Relaxed structures: CsTlP2S6

Films of CsTlP2S6 with (100) faces were cut to different thicknesses. Each has the bulk's composition, and bare surfaces. Indices refer to the conventional cell of the ordered crystal (Imm2). The in-plane lattice was held at the bulk's, and all atoms relaxed.

The (100) surface of CsTlP2S6 (Imm2), 7.1 Å film, relaxed in PBEsol (GPAW):
20
Lattice="9.0626 0 0 0 8.3408 0 0 0 19.9022" pbc="T T F"
S 2.673 3.833 6.705
S 6.39 3.833 6.705
S 0 5.604 7.874
Cs 4.531 6.56 8.029
P 1.473 4.08 8.241
P 7.589 4.08 8.241
S 0 2.526 8.377
Tl 4.531 2.41 8.9
S 2.163 0.219 9.888
S 6.9 0.219 9.888
S 2.369 4.389 10.015
S 6.694 4.389 10.015
Tl 0 6.58 11.002
S 4.531 6.696 11.525
P 3.058 8.251 11.661
P 6.005 8.251 11.661
Cs 0 2.39 11.873
S 4.531 1.433 12.028
S 1.858 8.003 13.197
S 7.204 8.003 13.197

The (100) surface of CsTlP2S6 (Imm2), 10.6 Å film, relaxed in PBEsol (GPAW):
30
Lattice="9.0626 0 0 0 8.3408 0 0 0 23.445" pbc="T T F"
S 2.601 4.042 6.585
S 6.462 4.042 6.585
Cs 4.531 6.58 8.127
S 0 2.556 8.201
P 1.48 4.11 8.204
P 7.583 4.11 8.204
S 0 5.667 8.185
Tl 4.531 2.412 8.517
S 2.488 4.187 9.938
S 6.575 4.187 9.938
S 1.997 8.252 10.039
S 7.066 8.252 10.039
S 4.531 1.474 11.723
Cs 0 2.364 11.723
Tl 0 6.324 11.723
S 4.531 6.684 11.723
P 3.05 8.247 11.723
P 6.013 8.247 11.723
S 1.997 8.252 13.406
S 7.066 8.252 13.406
S 2.488 4.187 13.507
S 6.575 4.187 13.507
Tl 4.531 2.412 14.928
S 0 2.556 15.244
P 1.48 4.11 15.241
P 7.583 4.11 15.241
S 0 5.667 15.26
Cs 4.531 6.58 15.318
S 2.601 4.042 16.86
S 6.462 4.042 16.86

The (100) surface of CsTlP2S6 (Imm2), 14.2 Å film, relaxed in PBEsol (GPAW):
40
Lattice="9.0626 0 0 0 8.3408 0 0 0 26.9878" pbc="T T F"
S 2.687 3.852 6.668
S 6.375 3.852 6.668
S 0 5.631 7.848
Cs 4.531 6.57 8.013
P 1.474 4.102 8.195
P 7.588 4.102 8.195
S 0 2.548 8.301
Tl 4.531 2.451 8.895
S 2.164 0.197 9.9
S 6.899 0.197 9.9
S 2.358 4.403 9.974
S 6.704 4.403 9.974
Tl 0 6.484 11.07
S 4.531 6.677 11.538
P 3.056 8.241 11.662
P 6.006 8.241 11.662
Cs 0 2.416 11.837
S 4.531 1.412 12.083
S 1.858 7.986 13.212
S 7.205 7.986 13.212
S 2.673 3.816 13.776
S 6.389 3.816 13.776
S 0 5.582 14.905
Cs 4.531 6.586 15.151
P 1.475 4.071 15.326
P 7.588 4.071 15.326
S 0 2.506 15.45
Tl 4.531 2.313 15.918
S 2.173 0.232 17.013
S 6.89 0.232 17.013
S 2.368 4.368 17.088
S 6.695 4.368 17.088
Tl 0 6.622 18.093
S 4.531 6.718 18.687
P 3.057 8.272 18.793
P 6.006 8.272 18.793
Cs 0 2.4 18.975
S 4.531 1.46 19.14
S 1.844 8.022 20.32
S 7.219 8.022 20.32
